Relaxed structures: LiYTe2

In LiYTe2, every Li atom was replaced by K or Rb. Each began in the structure of LiYTe2, and the atoms and the lattice relaxed within its symmetry.

LiYTe2 (P-3m1), relaxed in SG4 (VASP):
{"group": "P-3m1", "cell": {"a": 4.218, "c": 7.004}, "sites": [["Li", "1a", 0, 0, 0], ["Te", "2d", "1/3", "2/3", 0.2382], ["Y", "1b", 0, 0, 0.5]]}

KYTe2 (P-3m1), relaxed in PBEsol (Quantum ESPRESSO):
{"group": "P-3m1", "cell": {"a": 4.387, "c": 8.309}, "sites": [["K", "1a", 0, 0, 0], ["Te", "2d", "1/3", "2/3", 0.2914], ["Y", "1b", 0, 0, 0.5]]}

KYTe2 (P-3m1), relaxed in SG4 (VASP):
{"group": "P-3m1", "cell": {"a": 4.383, "c": 8.358}, "sites": [["K", "1a", 0, 0, 0], ["Te", "2d", "1/3", "2/3", 0.2922], ["Y", "1b", 0, 0, 0.5]]}

RbYTe2 (P-3m1), relaxed in PBEsol (Quantum ESPRESSO):
{"group": "P-3m1", "cell": {"a": 4.419, "c": 8.6}, "sites": [["Rb", "1a", 0, 0, 0], ["Te", "2d", "1/3", "2/3", 0.3003], ["Y", "1b", 0, 0, 0.5]]}

RbYTe2 (P-3m1), relaxed in SG4 (VASP):
{"group": "P-3m1", "cell": {"a": 4.412, "c": 8.636}, "sites": [["Rb", "1a", 0, 0, 0], ["Te", "2d", "1/3", "2/3", 0.3007], ["Y", "1b", 0, 0, 0.5]]}
